Relaxed structures: HgGeTe2

Biaxial strain was applied to a sheet of HgGeTe2 in its plane. Positive strain is tensile. Only the atoms relaxed in the strained cells.

A sheet of HgGeTe2, -1.2% biaxial strain in its plane, relaxed in PBEsol (VASP):
4
Lattice="4.2891 0 0 -2.1445 3.7145 0 0 0 18.1771" pbc="T T F"
Te 2.145 1.238 6.566
Ge 0 0 7.881
Hg 0 0 10.502
Te 2.145 1.238 11.627

A sheet of HgGeTe2, +1.2% biaxial strain in its plane, relaxed in PBEsol (VASP):
4
Lattice="4.3933 0 0 -2.1966 3.8047 0 0 0 18.1771" pbc="T T F"
Te 2.197 1.268 6.631
Ge 0 0 7.89
Hg 0 0 10.538
Te 2.197 1.268 11.519

A sheet of HgGeTe2, +2.4% biaxial strain in its plane, relaxed in PBEsol (VASP):
4
Lattice="4.4454 0 0 -2.2227 3.8498 0 0 0 18.1771" pbc="T T F"
Te 2.223 1.283 6.663
Ge 0 0 7.893
Hg 0 0 10.554
Te 2.223 1.283 11.467
